Relaxed structures: CBrAs

Biaxial strain was applied to CBrAs in the (0001) plane. Positive strain is tensile. The atoms and the rest of the lattice relaxed, so that the only stress is the imposed one.

CBrAs (R3m), unstable to distortion according to a learned potential, relaxed in HSE06+D3 (VASP):
{"group": "R3m", "cell": {"a": 6.983, "c": 7.197}, "sites": [["As", "3a", 0, 0, 0.5292], ["Br", "3a", 0, 0, 0.0516], ["C", "3a", 0, 0, 0.2992]]}

CBrAs (R3m), unstable to distortion according to a learned potential, relaxed in rVV10 (our DFT code):
{"group": "R3m", "cell": {"a": 6.527, "c": 6.942}, "sites": [["As", "3a", 0, 0, 0.5418], ["Br", "3a", 0, 0, 0.0389], ["C", "3a", 0, 0, 0.2993]]}

CBrAs (R3m), unstable to distortion according to a learned potential, relaxed in r2SCAN+D3(BJ) (our DFT code):
{"group": "R3m", "cell": {"a": 6.649, "c": 7.003}, "sites": [["As", "3a", 0, 0, 0.5362], ["Br", "3a", 0, 0, 0.0445], ["C", "3a", 0, 0, 0.2993]]}

CBrAs (R3m), unstable to distortion according to a learned potential, relaxed in LDA (Quantum ESPRESSO):
{"group": "R3m", "cell": {"a": 6.217, "c": 6.702}, "sites": [["As", "3a", 0, 0, 0.5486], ["Br", "3a", 0, 0, 0.0329], ["C", "3a", 0, 0, 0.2985]]}

CBrAs (R3m), -0.5% biaxial strain in the (0001) plane, relaxed in HSE06+D3 (VASP):
{"group": "R3m", "cell": {"a": 6.95, "c": 7.197}, "sites": [["As", "3a", 0, 0, 0.5292], ["Br", "3a", 0, 0, 0.0516], ["C", "3a", 0, 0, 0.2992]]}

CBrAs (R3m), -0.5% biaxial strain in the (0001) plane, relaxed in rVV10 (our DFT code):
{"group": "R3m", "cell": {"a": 6.494, "c": 6.944}, "sites": [["As", "3a", 0, 0, 0.5417], ["Br", "3a", 0, 0, 0.0389], ["C", "3a", 0, 0, 0.2993]]}

CBrAs (R3m), -0.5% biaxial strain in the (0001) plane, relaxed in r2SCAN+D3(BJ) (our DFT code):
{"group": "R3m", "cell": {"a": 6.615, "c": 7.003}, "sites": [["As", "3a", 0, 0, 0.5362], ["Br", "3a", 0, 0, 0.0445], ["C", "3a", 0, 0, 0.2993]]}

CBrAs (R3m), -0.5% biaxial strain in the (0001) plane, relaxed in LDA (Quantum ESPRESSO):
{"group": "R3m", "cell": {"a": 6.185, "c": 6.703}, "sites": [["As", "3a", 0, 0, 0.5486], ["Br", "3a", 0, 0, 0.0329], ["C", "3a", 0, 0, 0.2985]]}

CBrAs (R3m), -1% biaxial strain in the (0001) plane, relaxed in HSE06+D3 (VASP):
{"group": "R3m", "cell": {"a": 6.915, "c": 7.197}, "sites": [["As", "3a", 0, 0, 0.5292], ["Br", "3a", 0, 0, 0.0516], ["C", "3a", 0, 0, 0.2992]]}

CBrAs (R3m), -1% biaxial strain in the (0001) plane, relaxed in rVV10 (our DFT code):
{"group": "R3m", "cell": {"a": 6.461, "c": 6.945}, "sites": [["As", "3a", 0, 0, 0.5417], ["Br", "3a", 0, 0, 0.039], ["C", "3a", 0, 0, 0.2993]]}

CBrAs (R3m), -1% biaxial strain in the (0001) plane, relaxed in r2SCAN+D3(BJ) (our DFT code):
{"group": "R3m", "cell": {"a": 6.582, "c": 7.002}, "sites": [["As", "3a", 0, 0, 0.5362], ["Br", "3a", 0, 0, 0.0445], ["C", "3a", 0, 0, 0.2993]]}

CBrAs (R3m), -1% biaxial strain in the (0001) plane, relaxed in LDA (Quantum ESPRESSO):
{"group": "R3m", "cell": {"a": 6.154, "c": 6.702}, "sites": [["As", "3a", 0, 0, 0.5486], ["Br", "3a", 0, 0, 0.0329], ["C", "3a", 0, 0, 0.2985]]}

CBrAs (R3m), -1.5% biaxial strain in the (0001) plane, relaxed in HSE06+D3 (VASP):
{"group": "R3m", "cell": {"a": 6.88, "c": 7.2}, "sites": [["As", "3a", 0, 0, 0.5292], ["Br", "3a", 0, 0, 0.0517], ["C", "3a", 0, 0, 0.2992]]}

CBrAs (R3m), -1.5% biaxial strain in the (0001) plane, relaxed in rVV10 (our DFT code):
{"group": "R3m", "cell": {"a": 6.429, "c": 6.947}, "sites": [["As", "3a", 0, 0, 0.5417], ["Br", "3a", 0, 0, 0.039], ["C", "3a", 0, 0, 0.2993]]}

CBrAs (R3m), -1.5% biaxial strain in the (0001) plane, relaxed in r2SCAN+D3(BJ) (our DFT code):
{"group": "R3m", "cell": {"a": 6.549, "c": 7.001}, "sites": [["As", "3a", 0, 0, 0.5363], ["Br", "3a", 0, 0, 0.0445], ["C", "3a", 0, 0, 0.2993]]}

CBrAs (R3m), -1.5% biaxial strain in the (0001) plane, relaxed in LDA (Quantum ESPRESSO):
{"group": "R3m", "cell": {"a": 6.123, "c": 6.702}, "sites": [["As", "3a", 0, 0, 0.5486], ["Br", "3a", 0, 0, 0.0329], ["C", "3a", 0, 0, 0.2985]]}

CBrAs (R3m), -1.5% biaxial strain in the (0001) plane, other dimensions held, relaxed in HSE06+D3 (VASP):
{"group": "R3m", "cell": {"a": 6.88, "c": 7.192}, "sites": [["As", "3a", 0, 0, 0.5294], ["Br", "3a", 0, 0, 0.0514], ["C", "3a", 0, 0, 0.2992]]}

CBrAs (R3m), -1.5% biaxial strain in the (0001) plane, other dimensions held, relaxed in rVV10 (our DFT code):
{"group": "R3m", "cell": {"a": 6.429, "c": 6.942}, "sites": [["As", "3a", 0, 0, 0.5418], ["Br", "3a", 0, 0, 0.0389], ["C", "3a", 0, 0, 0.2993]]}

CBrAs (R3m), -1.5% biaxial strain in the (0001) plane, other dimensions held, relaxed in r2SCAN+D3(BJ) (our DFT code):
{"group": "R3m", "cell": {"a": 6.549, "c": 7.004}, "sites": [["As", "3a", 0, 0, 0.5362], ["Br", "3a", 0, 0, 0.0446], ["C", "3a", 0, 0, 0.2993]]}

CBrAs (R3m), -1.5% biaxial strain in the (0001) plane, other dimensions held, relaxed in LDA (Quantum ESPRESSO):
{"group": "R3m", "cell": {"a": 6.123, "c": 6.703}, "sites": [["As", "3a", 0, 0, 0.5486], ["Br", "3a", 0, 0, 0.0329], ["C", "3a", 0, 0, 0.2985]]}
